Relaxed structures: Ta4WC2N3

In Ta4WC2N3, one Ta atom in 16 (site 2 of 4) was replaced by V or Nb. All runs used one cell of 40 atoms, in which the atoms and the lattice relaxed.

V substituting for Ta (site 2 of 4) in Ta4WC2N3 (P3m1), 1 in 16, relaxed in r2SCAN:
{"group": "P3m1", "cell": {"a": 5.889, "c": 14.32}, "sites": [["C", "1a", 0, 0, 0.394], ["C", "1a", 0, 0, 0.7998], ["C", "3d", 0.5004, 0.0008, 0.3943], ["C", "3d", 0.5014, 0.0027, 0.7981], ["N", "1a", 0, 0, 0.0032], ["N", "1a", 0, 0, 0.2026], ["N", "1a", 0, 0, 0.5993], ["N", "3d", 0.5001, 0.0001, 0.2027], ["N", "3d", 0.5003, 0.0006, 0.003], ["N", "3d", 0.5005, 0.001, 0.6005], ["Ta", "1c", "2/3", "1/3", 0.1004], ["Ta", "1c", "2/3", "1/3", 0.5023], ["Ta", "1c", "2/3", "1/3", 0.8963], ["Ta", "3d", 0.1664, 0.3327, 0.8982], ["Ta", "3d", 0.1666, 0.3333, 0.4999], ["Ta", "3d", 0.1667, 0.3334, 0.1006], ["Ta", "3d", 0.1677, 0.3354, 0.7013], ["V", "1c", "2/3", "1/3", 0.7027], ["W", "1c", "2/3", "1/3", 0.3011], ["W", "3d", 0.1667, 0.3334, 0.3009]]}

V substituting for Ta (site 2 of 4) in Ta4WC2N3 (P3m1), 1 in 16, relaxed in PBEsol:
{"group": "P3m1", "cell": {"a": 5.86, "c": 14.258}, "sites": [["C", "1a", 0, 0, 0.3944], ["C", "1a", 0, 0, 0.7999], ["C", "3d", 0.5004, 0.0009, 0.3947], ["C", "3d", 0.5018, 0.0036, 0.7981], ["N", "1a", 0, 0, 0.0029], ["N", "1a", 0, 0, 0.2026], ["N", "1a", 0, 0, 0.5992], ["N", "3d", 0.5, 0.0001, 0.2027], ["N", "3d", 0.5003, 0.0007, 0.0028], ["N", "3d", 0.5009, 0.0018, 0.6006], ["Ta", "1c", "2/3", "1/3", 0.1004], ["Ta", "1c", "2/3", "1/3", 0.5022], ["Ta", "1c", "2/3", "1/3", 0.8967], ["Ta", "3d", 0.1664, 0.3328, 0.8985], ["Ta", "3d", 0.1666, 0.3332, 0.5], ["Ta", "3d", 0.1667, 0.3334, 0.1006], ["Ta", "3d", 0.1674, 0.3348, 0.701], ["V", "1c", "2/3", "1/3", 0.702], ["W", "1c", "2/3", "1/3", 0.3008], ["W", "3d", 0.1667, 0.3334, 0.3007]]}

Nb substituting for Ta (site 2 of 4) in Ta4WC2N3 (P3m1), 1 in 16, relaxed in r2SCAN:
{"group": "P3m1", "cell": {"a": 5.906, "c": 14.369}, "sites": [["C", "1a", 0, 0, 0.3933], ["C", "1a", 0, 0, 0.8004], ["C", "3d", 0.0012, 0.5006, 0.8007], ["C", "3d", 0.5, 0.0001, 0.3934], ["N", "1a", 0, 0, 0.004], ["N", "1a", 0, 0, 0.2026], ["N", "1a", 0, 0, 0.5988], ["N", "3d", 0.0021, 0.5011, 0.5984], ["N", "3d", 0.5, 0.0001, 0.2026], ["N", "3d", 0.5001, 0.0001, 0.0039], ["Nb", "1c", "2/3", "1/3", 0.7012], ["Ta", "1c", "2/3", "1/3", 0.1009], ["Ta", "1c", "2/3", "1/3", 0.4992], ["Ta", "1c", "2/3", "1/3", 0.8989], ["Ta", "3d", 0.1666, 0.3332, 0.8991], ["Ta", "3d", 0.1667, 0.3333, 0.101], ["Ta", "3d", 0.1667, 0.3334, 0.499], ["Ta", "3d", 0.167, 0.3341, 0.7015], ["W", "1c", "2/3", "1/3", 0.3005], ["W", "3d", 0.1667, 0.3333, 0.3005]]}

Nb substituting for Ta (site 2 of 4) in Ta4WC2N3 (P3m1), 1 in 16, relaxed in PBEsol:
{"group": "P3m1", "cell": {"a": 5.877, "c": 14.305}, "sites": [["C", "1a", 0, 0, 0.3937], ["C", "1a", 0, 0, 0.8005], ["C", "3d", 0.0009, 0.5004, 0.8006], ["C", "3d", 0.5, 0.0001, 0.3938], ["N", "1a", 0, 0, 0.0038], ["N", "1a", 0, 0, 0.2026], ["N", "1a", 0, 0, 0.5988], ["N", "3d", 0.0018, 0.5009, 0.5985], ["N", "3d", 0.5, 0.0001, 0.2026], ["N", "3d", 0.5001, 0.0001, 0.0037], ["Nb", "1c", "2/3", "1/3", 0.7009], ["Ta", "1c", "2/3", "1/3", 0.1009], ["Ta", "1c", "2/3", "1/3", 0.4994], ["Ta", "1c", "2/3", "1/3", 0.8991], ["Ta", "3d", 0.1666, 0.3332, 0.8994], ["Ta", "3d", 0.1667, 0.3333, 0.101], ["Ta", "3d", 0.1667, 0.3334, 0.4991], ["Ta", "3d", 0.167, 0.3339, 0.7012], ["W", "1c", "2/3", "1/3", 0.3003], ["W", "3d", "1/6", "1/3", 0.3002]]}
